Relaxed structures: CoNi

In CoNi, one Co atom in 18 was replaced by Ir or Au. All runs used one cell of 36 atoms, in which the atoms and the lattice relaxed.

Ir substituting for Co in CoNi (P-6m2), 1 in 18, spin-polarized, relaxed in PBEsol (VASP):
{"group": "P-6m2", "cell": {"a": 7.386, "c": 8.009}, "sites": [["Co", "1b", 0, 0, 0.5], ["Co", "1c", "1/3", "2/3", 0], ["Co", "1d", "1/3", "2/3", 0.5], ["Co", "1e", "2/3", "1/3", 0], ["Co", "1f", "2/3", "1/3", 0.5], ["Co", "6l", 0.0006, 0.3384, 0], ["Co", "6m", 0.3346, 0.0007, 0.5], ["Ir", "1a", 0, 0, 0], ["Ni", "6n", 0.1114, 0.5557, 0.251], ["Ni", "6n", 0.1128, 0.2257, 0.2539], ["Ni", "6n", 0.4451, 0.2225, 0.2502]]}

Au substituting for Co in CoNi (P-6m2), 1 in 18, spin-polarized, relaxed in PBEsol (VASP):
{"group": "P-6m2", "cell": {"a": 7.397, "c": 8.031}, "sites": [["Au", "1a", 0, 0, 0], ["Co", "1b", 0, 0, 0.5], ["Co", "1c", "1/3", "2/3", 0], ["Co", "1d", "1/3", "2/3", 0.5], ["Co", "1e", "2/3", "1/3", 0], ["Co", "1f", "2/3", "1/3", 0.5], ["Co", "6l", 0.0007, 0.3426, 0], ["Co", "6m", 0.3354, 0.0014, 0.5], ["Ni", "6n", 0.1116, 0.5558, 0.2514], ["Ni", "6n", 0.1138, 0.2276, 0.2576], ["Ni", "6n", 0.4447, 0.2224, 0.2502]]}
